Computed properties of Ga3AlP2Sb2 (Amm2)

This crystal was built from Ga3AlP2As2 (Amm2; itself made from GaAs by substitution) by replacing As by Sb.

We optimised the atoms and lattice with plane-wave PBE in VASP, keeping the symmetry. We then ran G0W0@PBE (VASP) on the result. For comparison we relaxed it with the machine-learned potential MACE-MPA-0.

Computing times, on virtual CPUs of a shared server
Method | k-points | One run
PBE (VASP) | 7×4×4 | 1.9 min on 1 CPU
G0W0@PBE (VASP) | 3×2×2 | 7.2 min on 16 CPUs
MACE-MPA-0 | n/a | under 1 s on 1 CPU
One run is the wall time to compute the 8-atom cell from scratch, at fixed geometry with those k-points, plus any analysis of its bands, orbitals and charges, which differs between methods.

The G0W0@PBE gap is rough, as its k-mesh is coarse. The formation energy's elemental references include orthorhombic P.

Property | Method and value
Band gap (eV) | PBE gives 0.12, G0W0@PBE gives 0.73
Formation energy (eV/atom) | PBE gives −0.242, MACE-MPA-0 gives −0.268
Volume per atom (Å³) | PBE gives 25.15, MACE-MPA-0 gives 24.90
Bulk modulus (GPa) | PBE gives 59, MACE-MPA-0 gives 63

The PBE gap is so narrow that the bands may be crossed or inverted.

At 0 K, PBE finds no imaginary vibration at the zone centre.

The crystal is orthorhombic (Amm2). Its primitive cell in extended XYZ format, in Å:
8
Lattice="0 4.1371 0 4.1378 0 -5.8778 -4.1378 0 -5.8778" pbc="T T T"
Al 0 2.069 -5.692
P 0 0 -10.298
P 0 0 -4.409
Ga 2.076 0 -3.093
Ga 0 2.069 -11.618
Ga -2.076 0 -3.093
Sb 2.055 2.069 -7.348
Sb -2.055 2.069 -7.348